Relaxed structures: LaAgO2

A uniaxial stress strained LaAgO2 along [0001]. Positive strain is tensile. Indices refer to the conventional cell of the ordered crystal (R-3m). The atoms and the rest of the lattice relaxed, so that the only stress is the imposed one.

LaAgO2 (R-3m), -2% uniaxial strain along [0001], relaxed in PBEsol (VASP):
{"group": "R-3m", "cell": {"a": 3.822, "c": 17.822}, "sites": [["Ag", "3a", 0, 0, 0], ["La", "3b", 0, 0, 0.5], ["O", "6c", 0, 0, 0.112]]}

LaAgO2 (R-3m), -2% uniaxial strain along [0001], relaxed in LDA (CP2K):
{"group": "R-3m", "cell": {"a": 3.815, "c": 17.708}, "sites": [["Ag", "3a", 0, 0, 0], ["La", "3b", 0, 0, 0.5], ["O", "6c", 0, 0, 0.1123]]}

LaAgO2 (R-3m), -1% uniaxial strain along [0001], relaxed in PBEsol (VASP):
{"group": "R-3m", "cell": {"a": 3.808, "c": 18.004}, "sites": [["Ag", "3a", 0, 0, 0], ["La", "3b", 0, 0, 0.5], ["O", "6c", 0, 0, 0.1114]]}

LaAgO2 (R-3m), -1% uniaxial strain along [0001], relaxed in LDA (CP2K):
{"group": "R-3m", "cell": {"a": 3.802, "c": 17.889}, "sites": [["Ag", "3a", 0, 0, 0], ["La", "3b", 0, 0, 0.5], ["O", "6c", 0, 0, 0.1116]]}

LaAgO2 (R-3m), +1% uniaxial strain along [0001], relaxed in PBEsol (VASP):
{"group": "R-3m", "cell": {"a": 3.783, "c": 18.368}, "sites": [["Ag", "3a", 0, 0, 0], ["La", "3b", 0, 0, 0.5], ["O", "6c", 0, 0, 0.1102]]}

LaAgO2 (R-3m), +1% uniaxial strain along [0001], relaxed in LDA (CP2K):
{"group": "R-3m", "cell": {"a": 3.776, "c": 18.25}, "sites": [["Ag", "3a", 0, 0, 0], ["La", "3b", 0, 0, 0.5], ["O", "6c", 0, 0, 0.1105]]}

LaAgO2 (R-3m), +2% uniaxial strain along [0001], relaxed in PBEsol (VASP):
{"group": "R-3m", "cell": {"a": 3.771, "c": 18.55}, "sites": [["Ag", "3a", 0, 0, 0], ["La", "3b", 0, 0, 0.5], ["O", "6c", 0, 0, 0.1097]]}

LaAgO2 (R-3m), +2% uniaxial strain along [0001], relaxed in r2SCAN (VASP):
{"group": "R-3m", "cell": {"a": 3.79, "c": 18.821}, "sites": [["Ag", "3a", 0, 0, 0], ["La", "3b", 0, 0, 0.5], ["O", "6c", 0, 0, 0.1094]]}

LaAgO2 (R-3m), +2% uniaxial strain along [0001], relaxed in LDA (CP2K):
{"group": "R-3m", "cell": {"a": 3.763, "c": 18.431}, "sites": [["Ag", "3a", 0, 0, 0], ["La", "3b", 0, 0, 0.5], ["O", "6c", 0, 0, 0.1099]]}

LaAgO2 (R-3m), +2% uniaxial strain along [0001], other dimensions held, relaxed in PBEsol (VASP):
{"group": "R-3m", "cell": {"a": 3.796, "c": 18.55}, "sites": [["Ag", "3a", 0, 0, 0], ["La", "3b", 0, 0, 0.5], ["O", "6c", 0, 0, 0.11]]}

LaAgO2 (R-3m), +2% uniaxial strain along [0001], other dimensions held, relaxed in LDA (CP2K):
{"group": "R-3m", "cell": {"a": 3.789, "c": 18.431}, "sites": [["Ag", "3a", 0, 0, 0], ["La", "3b", 0, 0, 0.5], ["O", "6c", 0, 0, 0.1102]]}
